Crystal record: Cr3Fe2B (P4132)

The starting structure is that of W3Re2C (P4132), with Re replaced by Fe, W replaced by Cr, and C replaced by B.

Method
VASP relaxed the atoms and the lattice in PBE, with PBE PAW potentials (B, Cr_pv, Fe_pv), a 520 eV cutoff, Gaussian smearing of 0.1 eV and 4×4×4 k-points along the computed cell's own vectors. The spins are collinear and spin–orbit coupling is left out, so no moment has an orbital part. An atom's moment is the part within a sphere round it, so the atoms' moments needn't add up to the cell's. In a test, such moments on V to Ni lay typically 0.2 to 0.4 μB from measured ordered moments. In a test, a search of spin orders like the one below ended with antiparallel spins for three in four known antiferromagnets, and with parallel ones for seven in eight ferromagnets.

Computing times, on virtual CPUs of a shared Intel Xeon server
Method | k-points | Work | Runs | Total CPU time
PBE (VASP) | 4×4×4 | 1 cell of 24 atoms, relaxed | 5 | 6 h
A total includes any relaxation, mostly from another method's geometry, and further runs for band edges, spin states, other properties or references, whose cells and meshes can differ.

A machine-learned potential finds that the relaxed structure, once disturbed, distorts and gains about 83 meV per atom or more. The PBE formation energy is against the pure elements, each relaxed by the same method, and has no fitted corrections. In a test on known compounds, such values lay typically 0.05 eV per atom from measured enthalpies, and over 0.18 in one case of ten.

Results
Net spin moment of the 24-atom cell: PBE gives 13.01 μB
Formation energy: PBE gives 0.093 eV/atom
Volume: PBE gives 10.72 Å³ per atom

In PBE the state given has antiparallel spins that don't cancel, and no gap or one of under 0.1 eV. Its spins started with sizes of 3 μB on Cr and 3 μB on Fe. The crystal was first relaxed from a start with parallel spins, and two other patterns of signs were then tried at that geometry. The first state is the one given. The nearest other had antiparallel spins that cancel, and lay 124 meV per atom of Fe above it. An order that wasn't tried may lie lower. The relaxation kept the symmetry of the atoms and their starting spins. Any distortions of under 0.02 Å were then averaged out.

As the formation energy is positive, the crystal is unstable against its elements in this method.

Structure
The crystal is cubic (P4132). Its 24-atom cell in JSON:
{"lattice_angstrom": [[6.3595, 0.0, 0.0], [0.0, 6.3595, 0.0], [0.0, 0.0, 6.3595]], "species": ["B", "B", "B", "B", "Cr", "Cr", "Cr", "Cr", "Cr", "Cr", "Cr", "Cr", "Cr", "Cr", "Cr", "Cr", "Fe", "Fe", "Fe", "Fe", "Fe", "Fe", "Fe", "Fe"], "fractional": [[0.875, 0.125, 0.625], [0.125, 0.625, 0.875], [0.625, 0.875, 0.125], [0.375, 0.375, 0.375], [0.625, 0.3162, 0.5662], [0.6838, 0.0662, 0.875], [0.5662, 0.625, 0.3162], [0.9338, 0.375, 0.8162], [0.125, 0.1838, 0.4338], [0.375, 0.8162, 0.9338], [0.875, 0.6838, 0.0662], [0.1838, 0.4338, 0.125], [0.8162, 0.9338, 0.375], [0.0662, 0.875, 0.6838], [0.4338, 0.125, 0.1838], [0.3162, 0.5662, 0.625], [0.6948, 0.6948, 0.6948], [0.9448, 0.5552, 0.4448], [0.5552, 0.4448, 0.9448], [0.4448, 0.9448, 0.5552], [0.1948, 0.8052, 0.3052], [0.8052, 0.3052, 0.1948], [0.3052, 0.1948, 0.8052], [0.0552, 0.0552, 0.0552]]}

Spin moments in μB, in the same order of atoms:
PBE: 0.03 0.03 0.03 0.03 −0.17 −0.17 −0.17 −0.17 −0.17 −0.17 −0.17 −0.17 −0.17 −0.17 −0.17 −0.17 1.89 1.89 1.89 1.89 1.89 1.89 1.89 1.89